PbTi2SiO8 (P3m1)

This crystal was derived from SnGe2SiO8 (P3m1; itself made from SiO2 by substitution) by replacing Sn by Pb, then replacing Ge by Ti.

How was it computed?
Our DFT code relaxed the cell in PBEsol, with our DFT code's soft PAW datasets, plane waves to 420 eV, Gaussian smearing of 0.1 eV. That geometry also served for r2SCAN (VASP). A copy was also relaxed with the machine-learned potential SevenNet-0.

Computing times, on virtual CPUs of a shared Intel Xeon (Granite Rapids) server
Method | k-points | One run
PBEsol (our DFT code) | 5×5×3 | 77 s on 1 CPU
r2SCAN (VASP) | 5×5×3 | not given
SevenNet-0 | n/a | under 1 s on 1 CPU
One run is the wall time to compute the 12-atom cell from scratch, at fixed geometry with those k-points, plus any analysis of its bands, orbitals and charges, which differs between methods.

A machine-learned potential finds that this structure, once disturbed, distorts and gains at least 48 meV per atom. Spin-orbit coupling is left out of the properties listed below, though the crystal holds Pb.

Where are the atoms?
The crystal is trigonal (P3m1). Its primitive cell in fractional coordinates:
a, b, c = 5.885, 5.885, 9.683 Å; α, β, γ = 90°, 90°, 120°
O 0.0001 0.5 0.9892
O 0.5166 0.0333 0.5193
O 0.5166 0.4834 0.5193
O 0.5 0.5 0.9892
O 0.6667 0.3333 0.741
O 0.3333 0.6667 0.2372
O 0.9667 0.4834 0.5193
O 0.5 0.9999 0.9892
Si 0.6667 0.3333 0.5726
Ti 0.6667 0.3333 0.9262
Ti 0.3333 0.6667 0.052
Pb 0.3333 0.6667 0.4454

What is known of its stability?
At 0 K, SevenNet-0 finds it unstable, with imaginary vibration at the zone centre (down to 125i cm⁻¹).

What does the calculation predict?
Property | PBEsol | SevenNet-0 | r2SCAN
Band gap (eV) | 1.63 | n/a | 2.07
Formation energy (eV/atom) | −2.279 | −2.342 | n/a
Volume per atom (Å³) | 24.20 | 25.12 | n/a
Harmonic-mean electron mass (m_e) | 0.770 | n/a | n/a

In PBEsol the gap is direct; the valence edge is mainly O p; the conduction edge is mainly Pb s and O p.